Pb2SSe (C2/m)

The starting structure is that of PbS (Fm-3m), with 1/2 of the S replaced by Se in one ordered arrangement.

The geometry is from LDA (Quantum ESPRESSO, 40 Ry cutoff) under symmetry constraints. Single-point runs followed with the hybrid HSE06@PBE (GPAW). Values from the machine-learned potential PET-OMAD-S follow a separate relaxation.

Computing times, on virtual CPUs of a shared server
Method | k-points | One run
LDA (Quantum ESPRESSO) | 6×6×4 | 2.4 min on 6 CPUs
HSE06@PBE (GPAW) | 4×4×2 | not given
PET-OMAD-S | n/a | under 1 s on 1 CPU
One run is the wall time to compute the 8-atom cell from scratch, at fixed geometry with those k-points, plus any analysis of its bands, orbitals and charges, which differs between methods.

Spin-orbit coupling is left out of the properties listed below, though the crystal holds Pb. The formation energy's elemental references include the S8 molecule.

data_Pb2SSe
_symmetry_space_group_name_H-M 'C2/m'
_symmetry_Int_Tables_number 12
_cell_length_a 13.931
_cell_length_b 4.199
_cell_length_c 7.269
_cell_angle_alpha 90
_cell_angle_beta 99.98
_cell_angle_gamma 90
loop_
_atom_site_label
_atom_site_fract_x
_atom_site_fract_y
_atom_site_fract_z
S1 0.1213 0 0.8742
Se1 0.3712 0 0.6243
Pb1 0.2538 0 0.2381
Pb2 0 0.5 0
Pb3 0 0 0.5

Property | Method and value
Band gap (eV) | LDA gives 0.06, HSE06@PBE gives 0.47
Formation energy (eV/atom) | LDA gives −0.571, PET-OMAD-S gives −0.536
Volume per atom (Å³) | LDA gives 26.17, PET-OMAD-S gives 27.05
Bulk modulus (GPa) | PET-OMAD-S gives 50
Shear modulus (GPa) | PET-OMAD-S gives 24
Debye temperature from elasticity (K) | PET-OMAD-S gives 189

The LDA gap is so narrow that the bands may be crossed or inverted.

The measured band gap is 0.325 eV at 300 K (quoted by Dudarev, 2023; on samples of about this composition whose sites are disordered), while HSE06@PBE gives 0.47 eV.

The polar vibrations of monochalcogenides of Ge, Sn or Pb are sensitive to the pseudopotential, the basis and, with a narrow gap or none, the k-mesh. Under one functional, two programs can differ on them by tens of cm⁻¹, and even on whether the cell is stable, so a difference between methods needn't come from the functional. At 0 K, LDA in the program VASP finds no imaginary vibration at the zone centre.